Relaxed structures: Gd4Sb3

In Gd4Sb3, one Gd atom in 16 was replaced by Sr or Zr. All runs used one cell of 28 atoms, in which the atoms and the lattice relaxed.

Sr substituting for Gd in Gd4Sb3 (I-43d), 1 in 16, spin-polarized, relaxed in PBEsol:
{"group": "R3", "cell": {"a": 13.026, "c": 15.993}, "sites": [["Gd", "3a", 0, 0, 0.428], ["Gd", "3a", 0, 0, 0.6775], ["Gd", "3a", 0, 0, 0.9271], ["Gd", "9b", 0.0476, 0.4518, 0.0249], ["Gd", "9b", 0.0482, 0.4517, 0.5231], ["Gd", "9b", 0.0488, 0.5987, 0.7749], ["Gd", "9b", 0.0492, 0.5955, 0.2738], ["Sb", "9b", 0.162, 0.4557, 0.7055], ["Sb", "9b", 0.1627, 0.7095, 0.9607], ["Sb", "9b", 0.167, 0.7083, 0.4588], ["Sb", "9b", 0.1675, 0.4574, 0.2082], ["Sr", "3a", 0, 0, 0.1776]]}

Sr substituting for Gd in Gd4Sb3 (I-43d), 1 in 16, spin-polarized, relaxed in HSE06:
{"group": "R3", "cell": {"a": 13.208, "c": 16.181}, "sites": [["Gd", "3a", 0, 0, 0.4285], ["Gd", "3a", 0, 0, 0.678], ["Gd", "3a", 0, 0, 0.9276], ["Gd", "9b", 0.0469, 0.597, 0.7744], ["Gd", "9b", 0.0477, 0.4518, 0.0247], ["Gd", "9b", 0.0484, 0.4525, 0.5232], ["Gd", "9b", 0.0484, 0.5937, 0.2739], ["Sb", "9b", 0.1622, 0.4563, 0.7062], ["Sb", "9b", 0.1623, 0.7087, 0.9599], ["Sb", "9b", 0.167, 0.7082, 0.4586], ["Sb", "9b", 0.1677, 0.4576, 0.2084], ["Sr", "3a", 0, 0, 0.1784]]}

Sr substituting for Gd in Gd4Sb3 (I-43d), 1 in 16, spin-polarized, relaxed in HISS:
{"group": "R3", "cell": {"a": 13.194, "c": 16.164}, "sites": [["Gd", "3a", 0, 0, 0.4287], ["Gd", "3a", 0, 0, 0.6783], ["Gd", "3a", 0, 0, 0.9276], ["Gd", "9b", 0.0469, 0.5969, 0.7744], ["Gd", "9b", 0.0476, 0.4518, 0.0247], ["Gd", "9b", 0.0484, 0.5935, 0.2739], ["Gd", "9b", 0.0484, 0.4525, 0.5231], ["Sb", "9b", 0.1622, 0.4564, 0.7061], ["Sb", "9b", 0.1623, 0.7087, 0.9599], ["Sb", "9b", 0.167, 0.7082, 0.4586], ["Sb", "9b", 0.1678, 0.4577, 0.2084], ["Sr", "3a", 0, 0, 0.1784]]}

Zr substituting for Gd in Gd4Sb3 (I-43d), 1 in 16, spin-polarized, relaxed in PBEsol:
{"group": "R3", "cell": {"a": 12.929, "c": 15.784}, "sites": [["Gd", "3a", 0, 0, 0.4246], ["Gd", "3a", 0, 0, 0.6776], ["Gd", "3a", 0, 0, 0.929], ["Gd", "9b", 0.0472, 0.5974, 0.2751], ["Gd", "9b", 0.0479, 0.5947, 0.7735], ["Gd", "9b", 0.0489, 0.4525, 0.5253], ["Gd", "9b", 0.0492, 0.4514, 0.0233], ["Sb", "9b", 0.1664, 0.4596, 0.2084], ["Sb", "9b", 0.167, 0.7092, 0.4584], ["Sb", "9b", 0.1706, 0.7064, 0.9548], ["Sb", "9b", 0.1717, 0.4617, 0.712], ["Zr", "3a", 0, 0, 0.1763]]}

Zr substituting for Gd in Gd4Sb3 (I-43d), 1 in 16, spin-polarized, relaxed in HSE06:
{"group": "R3", "cell": {"a": 13.109, "c": 16.046}, "sites": [["Gd", "3a", 0, 0, 0.4247], ["Gd", "3a", 0, 0, 0.6779], ["Gd", "3a", 0, 0, 0.9288], ["Gd", "9b", 0.0481, 0.5981, 0.2746], ["Gd", "9b", 0.0482, 0.4522, 0.0248], ["Gd", "9b", 0.0505, 0.4531, 0.525], ["Gd", "9b", 0.0519, 0.5961, 0.7746], ["Sb", "9b", 0.1662, 0.4587, 0.2087], ["Sb", "9b", 0.1662, 0.7085, 0.4586], ["Sb", "9b", 0.17, 0.4595, 0.7105], ["Sb", "9b", 0.1726, 0.7084, 0.9556], ["Zr", "3a", 0, 0, 0.1715]]}

Zr substituting for Gd in Gd4Sb3 (I-43d), 1 in 16, spin-polarized, relaxed in HISS:
{"group": "R3", "cell": {"a": 13.094, "c": 16.039}, "sites": [["Gd", "3a", 0, 0, 0.4245], ["Gd", "3a", 0, 0, 0.678], ["Gd", "3a", 0, 0, 0.9291], ["Gd", "9b", 0.0481, 0.5978, 0.2745], ["Gd", "9b", 0.0482, 0.4525, 0.0247], ["Gd", "9b", 0.0507, 0.4535, 0.525], ["Gd", "9b", 0.053, 0.5962, 0.7749], ["Sb", "9b", 0.1663, 0.4586, 0.2086], ["Sb", "9b", 0.1663, 0.7086, 0.4587], ["Sb", "9b", 0.1696, 0.4589, 0.7101], ["Sb", "9b", 0.1723, 0.7087, 0.956], ["Zr", "3a", 0, 0, 0.1707]]}
